Hexagonal Cu10N3Cl from first principles

Cu10N3Cl was built from Li10N3Cl (P-6m2; itself made from Li10N3Br by substitution) by replacing Li by Ag, then replacing Ag by Cu.

PBEsol: plane-wave DFT (VASP), gave the structure
MACE-MPA-0: machine-learned potential, relaxed for itself

Computing times, on virtual CPUs of a shared server
Method | k-points | One run
PBEsol (VASP) | 5×5×9 | 3.8 min on 2 CPUs
MS2 (VASP) | 5×5×9 | 5.9 min on 8 CPUs
MACE-MPA-0 | n/a | under 1 s on 1 CPU
One run is the wall time to compute the 14-atom cell from scratch, at fixed geometry with those k-points, plus any analysis of its bands, orbitals and charges, which differs between methods.

A machine-learned potential finds that this structure, once disturbed, distorts and gains at least 89 meV per atom. The density of states is a broadened average over interpolated bands, and can be 20% or more from the value at the Fermi level itself.

data_Cu10N3Cl
_symmetry_space_group_name_H-M 'P-6m2'
_symmetry_Int_Tables_number 187
_cell_length_a 7.325
_cell_length_b 7.325
_cell_length_c 3.701
_cell_angle_alpha 90
_cell_angle_beta 90
_cell_angle_gamma 120
loop_
_atom_site_label
_atom_site_fract_x
_atom_site_fract_y
_atom_site_fract_z
Cu1 0.1111 0.5555 0
Cu2 0.3933 0.1967 0
Cu3 0.1464 0.2928 0.5
Cu4 0 0 0
N1 0.1611 0.3223 0
Cl1 0.6667 0.3333 0.5

Property | PBEsol | MACE-MPA-0
Formation energy (eV/atom) | 0.306 | 0.290
Volume per atom (Å³) | 12.28 | 12.93
Density of states within 0.4 eV of E_F (states/eV per atom) | 0.15 | n/a

It has no band gap in PBEsol.

At 0 K, MACE-MPA-0 finds it unstable, with imaginary vibration at the zone centre (down to 101i cm⁻¹). In PBEsol it is unstable against its elements.